Zr2TiSe3Te3 (Cm)

This crystal was derived from Hf2TiSe3Te3 (Cm; itself made from HfSe2 by substitution) by replacing Hf by Mo, then replacing Mo by Zr.

The geometry is from r2SCAN+rVV10 (VASP, 450 eV cutoff) under symmetry constraints. Single-point runs followed with the hybrid HSE06 (VASP) and LDA (GPAW). Values from rev-vdW-DF2 (VASP) follow a separate relaxation.

Computing times, on virtual CPUs of a shared Intel Xeon server
Method | k-points | One run
r2SCAN+rVV10 (VASP) | 10×10×4 | not given
rev-vdW-DF2 (VASP) | 10×10×4 | not given
LDA (GPAW) | 10×10×4 | 8.6 min on 4 CPUs
r2SCAN+rVV10 (VASP, second run) | 10×10×4 | not given
SCAN+rVV10 (VASP) | 10×10×4 | not given
HSE06 (VASP) | 10×10×4 | not given
One run is the wall time to compute the 9-atom cell from scratch, at fixed geometry with those k-points, plus any analysis of its bands, orbitals and charges, which differs between methods. HSE06 (VASP) takes its exact exchange from every second k-point along each axis.

HSE06 tends to make a metal's bands too wide and its moments too large, so a GGA is often nearer to measurement. The density of states is a broadened average over interpolated bands, and can be 20% or more from the value at the Fermi level itself.

data_Zr2TiSe3Te3
_symmetry_space_group_name_H-M 'Cm'
_symmetry_Int_Tables_number 8
_cell_length_a 14.634
_cell_length_b 3.811
_cell_length_c 9.24
_cell_angle_alpha 90
_cell_angle_beta 106.88
_cell_angle_gamma 90
loop_
_atom_site_label
_atom_site_fract_x
_atom_site_fract_y
_atom_site_fract_z
Ti1 0.6677 0 0.342
Se1 0.9661 0 0.6947
Se2 0.6964 0 0.6306
Se3 0.3623 0 0.9711
Te1 0.308 0 0.3493
Te2 0.0262 0 0.32
Te3 0.6481 0 0.0277
Zr1 0.9942 0 0.9943
Zr2 0.331 0 0.6703

Formation energy (eV/atom): r2SCAN+rVV10 gives −1.223, rev-vdW-DF2 gives −1.056
Volume per atom (Å³): r2SCAN+rVV10 gives 27.40, rev-vdW-DF2 gives 26.48
Density of states within 0.4 eV of E_F (states/eV per atom): r2SCAN+rVV10 gives 0.28, HSE06 gives 0.17, rev-vdW-DF2 gives 0.36, LDA gives 0.37

It has no band gap in r2SCAN+rVV10, and the states at the Fermi level are mainly Ti d and Zr d. It has none in HSE06 either.